Relaxed structures: Fe3AlH

The amount of Cd in Fe3AlH was varied, by putting it in place of one Al atom in cells of 35 and 20 atoms. In each cell the atoms and the lattice relaxed.

Fe3AlH (Pm-3m), spin-polarized, relaxed in PBEsol (GPAW):
{"group": "Pm-3m", "cell": {"a": 3.649}, "sites": [["Al", "1a", 0, 0, 0], ["Fe", "3c", 0, 0.5, 0.5], ["H", "1b", 0.5, 0.5, 0.5]]}

Cd substituting for Al in Fe3AlH (Pm-3m), 14.3% Cd, spin-polarized, relaxed in PBEsol (GPAW):
{"group": "R-3", "cell": {"a": 13.726, "c": 6.354}, "sites": [["Al", "18f", 0.0473, 0.8101, 0.6703], ["Cd", "3a", 0, 0, 0], ["Fe", "9e", 0, 0.5, 0], ["Fe", "18f", 0.0243, 0.4042, 0.3299], ["Fe", "18f", 0.0247, 0.9033, 0.3387], ["Fe", "18f", 0.0732, 0.219, 0.9993], ["H", "3b", 0, 0, 0.5], ["H", "18f", 0.0473, 0.8101, 0.1663]]}

Cd substituting for Al in Fe3AlH (Pm-3m), 25% Cd, spin-polarized, relaxed in PBEsol (GPAW):
{"group": "Im-3m", "cell": {"a": 7.364}, "sites": [["Al", "6b", 0, 0, 0.5], ["Cd", "2a", 0, 0, 0], ["Fe", "24h", 0, 0.2539, 0.2539], ["H", "8c", 0.25, 0.25, 0.25]]}
